Relaxed structures: In5GaN6

Films of In5GaN6 with (10-10) faces were cut to different thicknesses. Each has the bulk's composition, and bare surfaces. Indices refer to the conventional cell of the ordered crystal (P31m). On the hexagonal axes of the simpler crystal in which Ga and In aren't told apart, (10-10) is of the type {11-20}. The in-plane lattice was held at the bulk's, and all atoms relaxed.

The (10-10) surface of In5GaN6 (P31m), 5.2 Å film, relaxed in r2SCAN:
12
Lattice="6.0379 0 0 0 5.6257 0 0 0 16.4769" pbc="T T F"
N 5.991 2.139 6.411
In 1.89 2.887 6.645
N 2.114 4.947 6.614
In 0.161 0.09 6.654
N 3.012 1.917 8.238
In 4.983 2.77 8.238
N 4.893 4.944 8.238
Ga 3.028 5.572 8.238
In 0.161 0.09 9.823
In 1.89 2.887 9.832
N 2.114 4.947 9.863
N 5.991 2.139 10.066

The (10-10) surface of In5GaN6 (P31m), 5.2 Å film, relaxed in PBEsol:
12
Lattice="6.0222 0 0 0 5.6207 0 0 0 16.4769" pbc="T T F"
N 5.968 2.137 6.4
N 2.115 4.944 6.602
In 0.167 0.094 6.666
In 1.876 2.889 6.658
N 3.008 1.913 8.238
In 4.977 2.763 8.238
N 4.88 4.932 8.238
Ga 3.017 5.562 8.238
In 0.167 0.094 9.811
In 1.876 2.889 9.819
N 2.115 4.944 9.875
N 5.968 2.137 10.077

The (10-10) surface of In5GaN6 (P31m), 10.4 Å film, relaxed in r2SCAN:
24
Lattice="6.0379 0 0 0 5.6257 0 0 0 21.6924" pbc="T T F"
N 5.994 2.15 6.366
In 0.156 0.118 6.707
In 1.876 2.898 6.673
N 2.087 4.951 6.66
In 4.981 2.8 8.14
N 3.021 1.938 8.205
N 4.884 4.965 8.236
Ga 3.03 5.604 8.21
N 6.036 2.151 9.939
N 2.101 4.975 9.86
In 2.049 2.796 9.956
In 0.013 5.608 9.991
In 5.068 2.796 11.736
In 3.032 5.608 11.702
N 3.017 2.151 11.753
N 5.12 4.975 11.833
N 0.002 1.938 13.487
N 1.865 4.965 13.456
Ga 0.011 5.604 13.483
In 1.962 2.8 13.552
In 3.175 0.118 14.985
In 4.895 2.898 15.02
N 5.106 4.951 15.033
N 2.975 2.15 15.327

The (10-10) surface of In5GaN6 (P31m), 10.4 Å film, relaxed in PBEsol:
24
Lattice="6.0222 0 0 0 5.6207 0 0 0 21.6924" pbc="T T F"
N 5.97 2.151 6.364
In 0.164 0.127 6.73
In 1.86 2.904 6.698
N 2.089 4.951 6.655
In 4.97 2.797 8.147
N 3.015 1.935 8.212
N 4.873 4.956 8.242
Ga 3.021 5.597 8.216
N 6.02 2.143 9.941
N 2.095 4.965 9.863
In 2.044 2.792 9.96
In 0.013 5.6 9.993
In 5.055 2.792 11.733
In 3.024 5.6 11.7
N 3.009 2.143 11.751
N 5.106 4.965 11.829
N 0.004 1.935 13.48
In 1.959 2.797 13.545
N 1.862 4.956 13.45
Ga 0.01 5.597 13.476
In 3.175 0.127 14.963
In 4.871 2.904 14.995
N 5.1 4.951 15.037
N 2.959 2.151 15.328

The (10-10) surface of In5GaN6 (P31m), 15.6 Å film, relaxed in r2SCAN:
36
Lattice="6.0379 0 0 0 5.6257 0 0 0 26.9078" pbc="T T F"
N 5.988 2.152 6.356
In 0.152 0.123 6.711
In 1.872 2.9 6.653
N 2.082 4.953 6.66
In 4.978 2.805 8.132
N 3.018 1.942 8.185
N 4.88 4.97 8.244
Ga 3.024 5.608 8.21
N 6.031 2.157 9.93
In 2.042 2.806 9.925
N 2.099 4.984 9.863
In 0.01 5.615 9.997
N 3.027 2.152 11.706
In 5.068 2.802 11.735
In 3.028 5.615 11.718
N 5.112 4.977 11.849
Ga 0.011 -0.001 13.454
N 0.005 1.954 13.454
In 1.974 2.808 13.454
N 1.872 4.98 13.454
N 5.112 4.977 15.059
N 3.027 2.152 15.201
In 5.068 2.802 15.173
In 3.028 5.615 15.19
In 0.01 5.615 16.911
N 6.031 2.157 16.978
In 2.042 2.806 16.983
N 2.099 4.984 17.044
N 3.018 1.942 18.723
N 4.88 4.97 18.664
Ga 3.024 5.608 18.698
In 4.978 2.805 18.775
In 0.152 0.123 20.197
N 2.082 4.953 20.248
In 1.872 2.9 20.255
N 5.988 2.152 20.552

The (10-10) surface of In5GaN6 (P31m), 15.6 Å film, relaxed in PBEsol:
36
Lattice="6.0222 0 0 0 5.6207 0 0 0 26.9078" pbc="T T F"
N 5.964 2.154 6.361
In 0.16 0.133 6.741
In 1.855 2.907 6.685
N 2.084 4.955 6.661
In 4.967 2.803 8.146
N 3.012 1.941 8.199
Ga 3.016 5.602 8.223
N 4.869 4.962 8.257
N 6.016 2.151 9.939
In 2.037 2.803 9.936
N 2.092 4.976 9.874
In 0.01 5.609 10.007
N 3.02 2.145 11.711
In 5.055 2.799 11.739
In 3.02 5.608 11.723
N 5.097 4.968 11.851
N 0.005 1.951 13.454
In 1.97 2.805 13.454
N 1.87 4.971 13.454
Ga 0.012 5.618 13.454
N 5.097 4.968 15.057
N 3.02 2.145 15.197
In 5.055 2.799 15.169
In 3.02 5.608 15.185
In 0.01 5.609 16.901
N 6.016 2.151 16.969
In 2.037 2.803 16.972
N 2.092 4.976 17.034
N 3.012 1.941 18.709
N 4.869 4.962 18.651
Ga 3.016 5.602 18.685
In 4.967 2.803 18.762
In 0.16 0.133 20.166
In 1.855 2.907 20.223
N 2.084 4.955 20.247
N 5.964 2.154 20.547
